Relaxed structures: Pt2AuSn4

Biaxial strain was applied to Pt2AuSn4 in the (0001) plane. Positive strain is tensile. Indices refer to the conventional cell of the ordered crystal (R-3m). The atoms and the rest of the lattice relaxed, so that the only stress is the imposed one.

Pt2AuSn4 (R-3m), relaxed in PBEsol (GPAW):
{"group": "R-3m", "cell": {"a": 4.371, "c": 27.529}, "sites": [["Au", "3a", 0, 0, 0], ["Pt", "6c", 0, 0, 0.0998], ["Sn", "6c", 0, 0, 0.2005], ["Sn", "6c", 0, 0, 0.3856]]}

Pt2AuSn4 (R-3m), +1% biaxial strain in the (0001) plane, relaxed in r2SCAN (VASP):
{"group": "R-3m", "cell": {"a": 4.445, "c": 27.489}, "sites": [["Au", "3a", 0, 0, 0], ["Pt", "6c", 0, 0, 0.1002], ["Sn", "6c", 0, 0, 0.2009], ["Sn", "6c", 0, 0, 0.3867]]}

Pt2AuSn4 (R-3m), +1% biaxial strain in the (0001) plane, relaxed in PBEsol (GPAW):
{"group": "R-3m", "cell": {"a": 4.415, "c": 27.344}, "sites": [["Au", "3a", 0, 0, 0], ["Pt", "6c", 0, 0, 0.1001], ["Sn", "6c", 0, 0, 0.2008], ["Sn", "6c", 0, 0, 0.386]]}

Pt2AuSn4 (R-3m), +2% biaxial strain in the (0001) plane, relaxed in r2SCAN (VASP):
{"group": "R-3m", "cell": {"a": 4.489, "c": 27.326}, "sites": [["Au", "3a", 0, 0, 0], ["Pt", "6c", 0, 0, 0.1005], ["Sn", "6c", 0, 0, 0.2012], ["Sn", "6c", 0, 0, 0.3871]]}

Pt2AuSn4 (R-3m), +2% biaxial strain in the (0001) plane, relaxed in PBEsol (GPAW):
{"group": "R-3m", "cell": {"a": 4.458, "c": 27.176}, "sites": [["Au", "3a", 0, 0, 0], ["Pt", "6c", 0, 0, 0.1004], ["Sn", "6c", 0, 0, 0.2012], ["Sn", "6c", 0, 0, 0.3864]]}

Pt2AuSn4 (R-3m), +3% biaxial strain in the (0001) plane, relaxed in r2SCAN (VASP):
{"group": "R-3m", "cell": {"a": 4.533, "c": 27.174}, "sites": [["Au", "3a", 0, 0, 0], ["Pt", "6c", 0, 0, 0.1008], ["Sn", "6c", 0, 0, 0.2015], ["Sn", "6c", 0, 0, 0.3875]]}

Pt2AuSn4 (R-3m), +3% biaxial strain in the (0001) plane, relaxed in PBEsol (GPAW):
{"group": "R-3m", "cell": {"a": 4.502, "c": 27.018}, "sites": [["Au", "3a", 0, 0, 0], ["Pt", "6c", 0, 0, 0.1007], ["Sn", "6c", 0, 0, 0.2016], ["Sn", "6c", 0, 0, 0.3867]]}

Pt2AuSn4 (R-3m), +3% biaxial strain in the (0001) plane, other dimensions held, relaxed in r2SCAN (VASP):
{"group": "R-3m", "cell": {"a": 4.533, "c": 27.669}, "sites": [["Au", "3a", 0, 0, 0], ["Pt", "6c", 0, 0, 0.1006], ["Sn", "6c", 0, 0, 0.201], ["Sn", "6c", 0, 0, 0.3878]]}

Pt2AuSn4 (R-3m), +3% biaxial strain in the (0001) plane, other dimensions held, relaxed in PBEsol (GPAW):
{"group": "R-3m", "cell": {"a": 4.502, "c": 27.527}, "sites": [["Au", "3a", 0, 0, 0], ["Pt", "6c", 0, 0, 0.1004], ["Sn", "6c", 0, 0, 0.201], ["Sn", "6c", 0, 0, 0.3869]]}
